Relaxed structures: CdS

In CdS, every Cd atom was replaced by Mg or Zn. Each began in the structure of CdS, and the atoms and the lattice relaxed within its symmetry.

CdS (Pmmn), relaxed in r2SCAN (our DFT code):
{"group": "Pmmn", "origin": 2, "cell": {"a": 4.187, "b": 12.891, "c": 6.161}, "sites": [["Cd", "2a", 0.25, 0.25, 0.0906], ["Cd", "4e", 0.25, 0.6046, 0.4157], ["S", "2b", 0.25, 0.75, 0.1435], ["S", "4e", 0.25, 0.0959, 0.3472]]}

CdS (Pmmn), relaxed in PBEsol (our DFT code):
{"group": "Pmmn", "origin": 2, "cell": {"a": 4.149, "b": 12.72, "c": 6.156}, "sites": [["Cd", "2a", 0.25, 0.25, 0.0952], ["Cd", "4e", 0.25, 0.6053, 0.4107], ["S", "2b", 0.25, 0.75, 0.1374], ["S", "4e", 0.25, 0.0967, 0.3539]]}

CdS (Pmmn), relaxed in LDA (CP2K):
{"group": "Pmmn", "origin": 2, "cell": {"a": 4.128, "b": 12.683, "c": 6.145}, "sites": [["Cd", "2a", 0.25, 0.25, 0.0997], ["Cd", "4e", 0.25, 0.6057, 0.4052], ["S", "2b", 0.25, 0.75, 0.1322], ["S", "4e", 0.25, 0.097, 0.3582]]}

MgS (Pmmn), relaxed in r2SCAN (our DFT code):
{"group": "Pmmn", "origin": 2, "cell": {"a": 4.045, "b": 12.427, "c": 5.824}, "sites": [["Mg", "2a", 0.25, 0.25, 0.0772], ["Mg", "4e", 0.25, 0.599, 0.4273], ["S", "2b", 0.25, 0.75, 0.1599], ["S", "4e", 0.25, 0.0948, 0.3333]]}

MgS (Pmmn), relaxed in PBEsol (our DFT code):
{"group": "Pmmn", "origin": 2, "cell": {"a": 4.03, "b": 12.392, "c": 5.851}, "sites": [["Mg", "2a", 0.25, 0.25, 0.0803], ["Mg", "4e", 0.25, 0.5995, 0.4244], ["S", "2b", 0.25, 0.75, 0.1562], ["S", "4e", 0.25, 0.0953, 0.3366]]}

ZnS (Pmmn), relaxed in r2SCAN (our DFT code):
{"group": "Pmmn", "origin": 2, "cell": {"a": 3.824, "b": 11.783, "c": 5.661}, "sites": [["S", "2b", 0.25, 0.75, 0.1575], ["S", "4e", 0.25, 0.0953, 0.3335], ["Zn", "2a", 0.25, 0.25, 0.0757], ["Zn", "4e", 0.25, 0.6043, 0.4295]]}

ZnS (Pmmn), relaxed in PBEsol (our DFT code):
{"group": "Pmmn", "origin": 2, "cell": {"a": 3.801, "b": 11.678, "c": 5.671}, "sites": [["S", "2b", 0.25, 0.75, 0.1511], ["S", "4e", 0.25, 0.0964, 0.3402], ["Zn", "2a", 0.25, 0.25, 0.0807], ["Zn", "4e", 0.25, 0.6048, 0.4237]]}

ZnS (Pmmn), relaxed in LDA (CP2K):
{"group": "Pmmn", "origin": 2, "cell": {"a": 3.764, "b": 11.595, "c": 5.614}, "sites": [["S", "2b", 0.25, 0.75, 0.1496], ["S", "4e", 0.25, 0.0964, 0.3409], ["Zn", "2a", 0.25, 0.25, 0.0819], ["Zn", "4e", 0.25, 0.6047, 0.4214]]}
